Trigonal Hf3TiS5Se3 from first principles

The starting structure is that of HfS2 (P-3m1), with 3/8 of the S replaced by Se and 1/4 of the Hf replaced by Ti in one ordered arrangement.

Method
We optimised the atoms and lattice with plane-wave rVV10 in our DFT code, keeping the symmetry. We then ran the hybrid HSEsol (our DFT code) and LDA (VASP) on the result.

Computing times, on virtual CPUs of a shared Intel Xeon (Granite Rapids) server
Method | k-points | One run
rVV10 (our DFT code) | 10×10×2 | 4.4 min on 1 CPU
LDA (VASP) | 10×10×2 | not given
r2SCAN+SOC (our DFT code) | 10×10×2 | 28 min on 2 CPUs
HSEsol (our DFT code) | 6×6×1 | 3.9 min on 2 CPUs
One run is the wall time to compute the 12-atom cell from scratch, at fixed geometry with those k-points, plus any analysis of its bands, orbitals and charges, which differs between methods.

The formation energy's elemental references include the S8 molecule. The geometry comes from the rVV10 functional, which tends to make lattice constants too large, by up to about 3%.

Structure
The crystal is trigonal, P3m1 (No. 156), with a = 3.667 Å, c = 23.811 Å. Its sites are S 1c (2/3, 1/3, 0.8132), 1b (1/3, 2/3, 0.6909), 1c (2/3, 1/3, 0.3120), 1b (1/3, 2/3, 0.4354), 1c (2/3, 1/3, 0.0578); Ti 1a (0, 0, 0.0048); Se 1b (1/3, 2/3, 0.9387), 1c (2/3, 1/3, 0.5653), 1b (1/3, 2/3, 0.1821); Hf 1a (0, 0, 0.7521), 1a (0, 0, 0.4954), 1a (0, 0, 0.2521). Ti has 3 S at 2.46 and 3 Se at 2.64 Å.

Properties
Property | Method and value
Band gap (eV) | rVV10 gives 0.22, HSEsol gives 0.87, LDA gives 0.13
Formation energy (eV/atom) | rVV10 gives −1.473
Volume per atom (Å³) | rVV10 gives 23.11